Relaxed structures: BiSb3Se2Te4

In a sheet of BiSb3Se2Te4, a fraction x of the Se atoms was replaced by S. Every composition used one cell of 10 atoms with 2 of these sites, and the atoms and the in-plane lattice relaxed.

A sheet of BiSb3Se2Te4, relaxed in TPSS (VASP):
10
Lattice="0 4.2358 0 -7.3494 0 0 0 0 20.0939" pbc="T T F"
Te -4.956 0 6.467
Te -1.158 2.118 6.493
Sb -7.32 0 8.222
Bi -3.677 2.118 8.28
Se -2.444 0 10.115
Se -6.128 2.118 10.084
Sb -4.896 0 11.857
Sb -1.229 2.118 11.93
Te -7.341 0 13.635
Te -3.68 2.118 13.613

A sheet of BiSb3SeSTe4, relaxed in PBEsol (VASP):
10
Lattice="0 4.1582 0 -7.2195 0 0 0 0 20.007" pbc="T T F"
Te -1.142 2.079 6.495
Te -4.854 0 6.552
Sb -0.004 0 8.262
Bi -3.562 2.079 8.334
Se -6.033 2.079 10.039
S -2.398 0 10.076
Sb -1.242 2.079 11.748
Sb -4.785 0 11.76
Te -0.005 0 13.458
Te -3.609 2.079 13.52

A sheet of BiSb3SeSTe4, relaxed in TPSS (VASP):
10
Lattice="0 4.2134 0 -7.3106 0 0 0 0 20.007" pbc="T T F"
Te -4.904 0 6.52
Te -1.157 2.107 6.451
Sb -7.296 0 8.198
Bi -3.605 2.107 8.336
Se -6.096 2.107 10.035
S -2.465 0 10.084
Sb -4.84 0 11.778
Sb -1.262 2.107 11.794
Te -0.015 0 13.494
Te -3.654 2.107 13.555

A sheet of BiSb3SeSTe4, relaxed in PBE (CP2K):
10
Lattice="0 4.249 0 -7.3755 0 0 0 0 20.007" pbc="T T F"
Te -1.175 2.124 6.445
Te -4.948 0 6.496
Sb -7.365 0 8.209
Bi -3.643 2.124 8.305
Se -6.156 2.124 10.036
S -2.472 0 10.076
Sb -4.886 0 11.791
Sb -1.266 2.124 11.798
Te -0.01 0 13.518
Te -3.686 2.124 13.571

A sheet of BiSb3S2Te4, relaxed in PBEsol (VASP):
10
Lattice="0 4.139 0 -7.1836 0 0 0 0 19.9241" pbc="T T F"
Te -4.849 0 6.525
Te -1.129 2.07 6.561
Sb -7.163 0 8.323
Bi -3.59 2.07 8.323
S -2.377 0 10.027
S -5.998 2.07 10.002
Sb -4.792 0 11.63
Sb -1.197 2.07 11.662
Te -7.174 0 13.395
Te -3.596 2.07 13.38

A sheet of BiSb3S2Te4, relaxed in TPSS (VASP):
10
Lattice="0 4.1918 0 -7.2782 0 0 0 0 19.9241" pbc="T T F"
Te -4.91 0 6.493
Te -1.144 2.096 6.524
Sb -7.245 0 8.269
Bi -3.641 2.096 8.32
S -2.442 0 10.03
S -6.051 2.096 9.998
Sb -4.85 0 11.65
Sb -1.218 2.096 11.701
Te 0 0 13.429
Te -3.637 2.096 13.414

A sheet of BiSb3S2Te4, relaxed in PBE (CP2K):
10
Lattice="0 4.2261 0 -7.3348 0 0 0 0 19.9241" pbc="T T F"
Te -4.94 0 6.468
Te -1.162 2.113 6.498
Sb -7.309 0 8.262
Bi -3.667 2.113 8.289
S -2.444 0 10.026
S -6.111 2.113 9.997
Sb -4.89 0 11.674
Sb -1.225 2.113 11.712
Te -3.668 2.113 13.444
Te -7.331 0 13.457
